Relaxed structures: Hf2Zr2S7Se

In Hf2Zr2S7Se, every Hf atom was replaced by Ti or Sn. Each began in the structure of Hf2Zr2S7Se, and the atoms and the lattice relaxed within its symmetry.

Hf2Zr2S7Se (P3m1), relaxed in r2SCAN+D3(BJ) (VASP):
{"group": "P3m1", "cell": {"a": 3.659, "c": 23.579}, "sites": [["Hf", "1a", 0, 0, 0.5007], ["Hf", "1a", 0, 0, 0.7483], ["S", "1b", "1/3", "2/3", 0.3143], ["S", "1b", "1/3", "2/3", 0.5608], ["S", "1b", "1/3", "2/3", 0.8084], ["S", "1c", "2/3", "1/3", 0.1916], ["S", "1c", "2/3", "1/3", 0.4407], ["S", "1c", "2/3", "1/3", 0.6883], ["S", "1c", "2/3", "1/3", 0.9346], ["Se", "1b", "1/3", "2/3", 0.0646], ["Zr", "1a", 0, 0, 0.253], ["Zr", "1a", 0, 0, 0.9948]]}

Hf2Zr2S7Se (P3m1), relaxed in r2SCAN+rVV10 (VASP):
{"group": "P3m1", "cell": {"a": 3.663, "c": 23.62}, "sites": [["Hf", "1a", 0, 0, 0.5008], ["Hf", "1a", 0, 0, 0.7481], ["S", "1b", "1/3", "2/3", 0.3145], ["S", "1b", "1/3", "2/3", 0.5608], ["S", "1b", "1/3", "2/3", 0.8082], ["S", "1c", "2/3", "1/3", 0.1918], ["S", "1c", "2/3", "1/3", 0.4408], ["S", "1c", "2/3", "1/3", 0.6881], ["S", "1c", "2/3", "1/3", 0.9345], ["Se", "1b", "1/3", "2/3", 0.0645], ["Zr", "1a", 0, 0, 0.2532], ["Zr", "1a", 0, 0, 0.9947]]}

Ti2Zr2S7Se (P3m1), relaxed in rev-vdW-DF2 (VASP):
{"group": "P3m1", "cell": {"a": 3.542, "c": 23.069}, "sites": [["S", "1b", "1/3", "2/3", 0.3223], ["S", "1b", "1/3", "2/3", 0.5633], ["S", "1b", "1/3", "2/3", 0.8037], ["S", "1c", "2/3", "1/3", 0.191], ["S", "1c", "2/3", "1/3", 0.4453], ["S", "1c", "2/3", "1/3", 0.6856], ["S", "1c", "2/3", "1/3", 0.9265], ["Se", "1b", "1/3", "2/3", 0.0657], ["Ti", "1a", 0, 0, 0.5044], ["Ti", "1a", 0, 0, 0.7445], ["Zr", "1a", 0, 0, 0.2568], ["Zr", "1a", 0, 0, 0.9909]]}

Sn2Zr2S7Se (P3m1), relaxed in r2SCAN+D3(BJ) (VASP):
{"group": "P3m1", "cell": {"a": 3.679, "c": 23.693}, "sites": [["S", "1b", "1/3", "2/3", 0.3128], ["S", "1b", "1/3", "2/3", 0.5611], ["S", "1b", "1/3", "2/3", 0.8107], ["S", "1c", "2/3", "1/3", 0.1914], ["S", "1c", "2/3", "1/3", 0.4383], ["S", "1c", "2/3", "1/3", 0.6879], ["S", "1c", "2/3", "1/3", 0.9362], ["Se", "1b", "1/3", "2/3", 0.0648], ["Sn", "1a", 0, 0, 0.4997], ["Sn", "1a", 0, 0, 0.7493], ["Zr", "1a", 0, 0, 0.2521], ["Zr", "1a", 0, 0, 0.9957]]}

Sn2Zr2S7Se (P3m1), relaxed in rev-vdW-DF2 (VASP):
{"group": "P3m1", "cell": {"a": 3.684, "c": 23.5}, "sites": [["S", "1b", "1/3", "2/3", 0.3137], ["S", "1b", "1/3", "2/3", 0.5628], ["S", "1b", "1/3", "2/3", 0.8123], ["S", "1c", "2/3", "1/3", 0.1905], ["S", "1c", "2/3", "1/3", 0.4366], ["S", "1c", "2/3", "1/3", 0.686], ["S", "1c", "2/3", "1/3", 0.9354], ["Se", "1b", "1/3", "2/3", 0.0662], ["Sn", "1a", 0, 0, 0.4997], ["Sn", "1a", 0, 0, 0.7491], ["Zr", "1a", 0, 0, 0.2521], ["Zr", "1a", 0, 0, 0.9957]]}

Sn2Zr2S7Se (P3m1), relaxed in r2SCAN+rVV10 (VASP):
{"group": "P3m1", "cell": {"a": 3.683, "c": 23.745}, "sites": [["S", "1b", "1/3", "2/3", 0.3127], ["S", "1b", "1/3", "2/3", 0.5612], ["S", "1b", "1/3", "2/3", 0.8108], ["S", "1c", "2/3", "1/3", 0.1914], ["S", "1c", "2/3", "1/3", 0.4384], ["S", "1c", "2/3", "1/3", 0.6881], ["S", "1c", "2/3", "1/3", 0.936], ["Se", "1b", "1/3", "2/3", 0.0646], ["Sn", "1a", 0, 0, 0.4998], ["Sn", "1a", 0, 0, 0.7495], ["Zr", "1a", 0, 0, 0.252], ["Zr", "1a", 0, 0, 0.9955]]}

Ti2Zr2S7Se (P3m1), held on the lattice of Hf2Zr2S7Se, relaxed in r2SCAN+D3(BJ) (VASP):
{"group": "P3m1", "cell": {"a": 3.659, "c": 23.577}, "sites": [["S", "1b", "1/3", "2/3", 0.3184], ["S", "1b", "1/3", "2/3", 0.56], ["S", "1b", "1/3", "2/3", 0.7996], ["S", "1c", "2/3", "1/3", 0.1953], ["S", "1c", "2/3", "1/3", 0.4495], ["S", "1c", "2/3", "1/3", 0.6891], ["S", "1c", "2/3", "1/3", 0.9305], ["Se", "1b", "1/3", "2/3", 0.0609], ["Ti", "1a", 0, 0, 0.5047], ["Ti", "1a", 0, 0, 0.7443], ["Zr", "1a", 0, 0, 0.2568], ["Zr", "1a", 0, 0, 0.9909]]}

Ti2Zr2S7Se (P3m1), held on the lattice of Hf2Zr2S7Se, relaxed in rev-vdW-DF2 (VASP):
{"group": "P3m1", "cell": {"a": 3.648, "c": 23.44}, "sites": [["S", "1b", "1/3", "2/3", 0.3195], ["S", "1b", "1/3", "2/3", 0.561], ["S", "1b", "1/3", "2/3", 0.8005], ["S", "1c", "2/3", "1/3", 0.1942], ["S", "1c", "2/3", "1/3", 0.4485], ["S", "1c", "2/3", "1/3", 0.688], ["S", "1c", "2/3", "1/3", 0.9294], ["Se", "1b", "1/3", "2/3", 0.0623], ["Ti", "1a", 0, 0, 0.5047], ["Ti", "1a", 0, 0, 0.7442], ["Zr", "1a", 0, 0, 0.2569], ["Zr", "1a", 0, 0, 0.9908]]}
